C6H11NS5 (P1)

This crystal was built from C6H11NO5 (P1) by replacing O by S.

Our DFT code relaxed the cell in r2SCAN+D3(BJ), with our DFT code's soft PAW datasets, plane waves to 500 eV, Gaussian smearing of 0.02 eV. That geometry also served for the hybrid HSE06+D3(BJ) (VASP).

Computing times, on virtual CPUs of a shared AMD EPYC server
Method | k-points | One run
r2SCAN+D3(BJ) (our DFT code) | 4×4×3 | 78 s on 1 CPU
r2SCAN+rVV10 (VASP) | 4×4×3 | not given
HSE06+D3(BJ) (VASP) | 2×2×2 | not given
HSE06+BSE (VASP) | 5×5×4 | not given
One run is the wall time to compute the 23-atom cell from scratch, at fixed geometry with those k-points, plus any analysis of its bands, orbitals and charges, which differs between methods. The time of a method with +BSE in its name includes its semilocal bands and screening, but not the run whose gap it borrows.

An atom moved by 1.9 Å as the cell relaxed, so its bonds may not be those that it was built with. The cell's proportions changed by 36% as it relaxed. The formation energy's elemental references include diamond-cubic C and the S8 molecule.

The crystal is triclinic (P1). Its primitive cell in POSCAR format:
C6H11NS5
1.0
-1.7419 -0.6164 6.1483
7.4936 0.1889 -0.1566
-1.5905 6.1122 -3.0029
H C N S
11 6 1 5
Direct
0.5515 0.4043 0.05
0.8228 0.8477 0.6327
0.2487 0.8769 0.8941
0.2476 0.7257 0.6666
0.9264 0.5167 0.7367
0.4587 0.255 0.3446
0.2199 0.1586 0.738
0.7052 0.7845 0.2791
0.9126 0.6872 0.2844
0.7513 0.2155 0.1319
0.3708 0.525 0.5519
0.2983 0.4856 0.1293
0.5568 0.4777 0.2037
0.8899 0.7402 0.5825
0.1792 0.8342 0.7119
0.7748 0.5433 0.6125
0.6285 0.3739 0.3752
0.7766 0.6836 0.327
0.045 0.2647 0.9521
0.2928 0.7072 0.2271
0.3211 0.0504 0.6571
0.8463 0.2671 0.3591
0.5839 0.5533 0.7407

At 0 K, rVV10 in our DFT code finds no imaginary vibration at the zone centre.

Band gap (eV): r2SCAN+D3(BJ) gives 2.24, HSE06+D3(BJ) gives 3.12
Formation energy (eV/atom): r2SCAN+D3(BJ) gives −0.083
Volume per atom (Å³): r2SCAN+D3(BJ) gives 11.68
Bulk modulus (GPa): r2SCAN+D3(BJ) gives 11

In r2SCAN+D3(BJ) the gap is indirect; the valence edge is mainly S p; the conduction edge is mainly S p and C p. The machine-learned potential SevenNet-l3i5+D3(BJ) has no result, as it relaxes the crystal to another structure. Excitons were added by the Bethe-Salpeter equation (HSE06+BSE, in VASP), on r2SCAN bands moved rigidly to the gap of HSE06+D3(BJ). In tests, such excitons' binding energies lay 10 to 90% above those of published calculations. The ions are held still. In a polar crystal their screening weakens the real binding, at times severalfold if it is well under 1 eV. In HSE06+BSE, the lowest direct exciton's binding energy is 2.17 eV. The binding energy counts from the smallest direct gap, and that exciton is dark or weak.